Relaxed structures: NbP

Biaxial strain was applied to NbP in the (100) plane. Positive strain is tensile. The atoms and the rest of the lattice relaxed, so that the only stress is the imposed one.

NbP (I41md), -0.8% biaxial strain in the (100) plane, relaxed in PBEsol (Quantum ESPRESSO):
{"group": "Imm2", "cell": {"a": 3.293, "b": 3.342, "c": 11.197}, "sites": [["Nb", "2a", 0, 0, 0.7506], ["Nb", "2b", 0, 0.5, 0.5002], ["P", "2a", 0, 0, 0.3325], ["P", "2b", 0, 0.5, 0.0819]]}

NbP (I41md), -1.6% biaxial strain in the (100) plane, relaxed in PBEsol (Quantum ESPRESSO):
{"group": "Imm2", "cell": {"a": 3.266, "b": 3.367, "c": 11.106}, "sites": [["Nb", "2a", 0, 0, 0.5003], ["Nb", "2b", 0, 0.5, 0.751], ["P", "2a", 0, 0, 0.0814], ["P", "2b", 0, 0.5, 0.3326]]}

NbP (I41md), -2.4% biaxial strain in the (100) plane, relaxed in PBEsol (Quantum ESPRESSO):
{"group": "Imm2", "cell": {"a": 3.239, "b": 3.39, "c": 11.016}, "sites": [["Nb", "2a", 0, 0, 0.7514], ["Nb", "2b", 0, 0.5, 0.5004], ["P", "2a", 0, 0, 0.3326], ["P", "2b", 0, 0.5, 0.0808]]}

NbP (I41md), -2.4% biaxial strain in the (100) plane, other dimensions held, relaxed in PBEsol (Quantum ESPRESSO):
{"group": "Imm2", "cell": {"a": 3.239, "b": 3.319, "c": 11.016}, "sites": [["Nb", "2a", 0, 0, 0.7509], ["Nb", "2b", 0, 0.5, 0.5004], ["P", "2a", 0, 0, 0.3325], ["P", "2b", 0, 0.5, 0.0815]]}
